Relaxed structures: BaCaTe2

In BaCaTe2, every Ca atom was replaced by Mg, Sr or Pb. Each began in the structure of BaCaTe2, and the atoms and the lattice relaxed within its symmetry.

BaCaTe2 (R3m), relaxed in r2SCAN (VASP):
{"group": "R3m", "cell": {"a": 4.657, "c": 24.294}, "sites": [["Ba", "3a", 0, 0, 0], ["Ca", "3a", 0, 0, 0.1693], ["Te", "3a", 0, 0, 0.5759], ["Te", "3a", 0, 0, 0.7602]]}

BaCaTe2 (R3m), relaxed in PBEsol (VASP):
{"group": "R3m", "cell": {"a": 4.583, "c": 23.925}, "sites": [["Ba", "3a", 0, 0, 0], ["Ca", "3a", 0, 0, 0.1693], ["Te", "3a", 0, 0, 0.576], ["Te", "3a", 0, 0, 0.7601]]}

BaCaTe2 (R3m), relaxed in SCAN (VASP):
{"group": "R3m", "cell": {"a": 4.654, "c": 24.253}, "sites": [["Ba", "3a", 0, 0, 0], ["Ca", "3a", 0, 0, 0.8306], ["Te", "3a", 0, 0, 0.2397], ["Te", "3a", 0, 0, 0.4243]]}

BaMgTe2 (R3m), relaxed in PBEsol (VASP):
{"group": "R3m", "cell": {"a": 4.443, "c": 23.047}, "sites": [["Ba", "3a", 0, 0, 0.0004], ["Mg", "3a", 0, 0, 0.1695], ["Te", "3a", 0, 0, 0.5697], ["Te", "3a", 0, 0, 0.7658]]}

BaMgTe2 (R3m), relaxed in SCAN (VASP):
{"group": "R3m", "cell": {"a": 4.492, "c": 23.347}, "sites": [["Ba", "3a", 0, 0, 0.0004], ["Mg", "3a", 0, 0, 0.1695], ["Te", "3a", 0, 0, 0.5693], ["Te", "3a", 0, 0, 0.7662]]}

BaSrTe2 (R3m), relaxed in PBEsol (VASP):
{"group": "R3m", "cell": {"a": 4.688, "c": 24.587}, "sites": [["Ba", "3a", 0, 0, 0], ["Sr", "3a", 0, 0, 0.1692], ["Te", "3a", 0, 0, 0.5801], ["Te", "3a", 0, 0, 0.756]]}

BaSrTe2 (R3m), relaxed in SCAN (VASP):
{"group": "R3m", "cell": {"a": 4.762, "c": 24.929}, "sites": [["Ba", "3a", 0, 0, 0], ["Sr", "3a", 0, 0, 0.8308], ["Te", "3a", 0, 0, 0.2437], ["Te", "3a", 0, 0, 0.4202]]}

BaPbTe2 (R3m), relaxed in PBEsol (VASP):
{"group": "R3m", "cell": {"a": 4.648, "c": 24.112}, "sites": [["Ba", "3a", 0, 0, 0.9996], ["Pb", "3a", 0, 0, 0.8312], ["Te", "3a", 0, 0, 0.2421], ["Te", "3a", 0, 0, 0.4218]]}

BaPbTe2 (R3m), relaxed in SCAN (VASP):
{"group": "R3m", "cell": {"a": 4.714, "c": 24.39}, "sites": [["Ba", "3a", 0, 0, 0.0004], ["Pb", "3a", 0, 0, 0.1689], ["Te", "3a", 0, 0, 0.5778], ["Te", "3a", 0, 0, 0.7584]]}

BaSrTe2 (R3m), held on the lattice of BaCaTe2, relaxed in r2SCAN (VASP):
{"group": "R3m", "cell": {"a": 4.657, "c": 24.295}, "sites": [["Ba", "3a", 0, 0, 0.9999], ["Sr", "3a", 0, 0, 0.8308], ["Te", "3a", 0, 0, 0.2435], ["Te", "3a", 0, 0, 0.4204]]}

BaSrTe2 (R3m), held on the lattice of BaCaTe2, relaxed in PBEsol (VASP):
{"group": "R3m", "cell": {"a": 4.583, "c": 23.925}, "sites": [["Ba", "3a", 0, 0, 0], ["Sr", "3a", 0, 0, 0.1692], ["Te", "3a", 0, 0, 0.5799], ["Te", "3a", 0, 0, 0.7563]]}

BaSrTe2 (R3m), held on the lattice of BaCaTe2, relaxed in SCAN (VASP):
{"group": "R3m", "cell": {"a": 4.654, "c": 24.253}, "sites": [["Ba", "3a", 0, 0, 0], ["Sr", "3a", 0, 0, 0.8307], ["Te", "3a", 0, 0, 0.2435], ["Te", "3a", 0, 0, 0.4204]]}
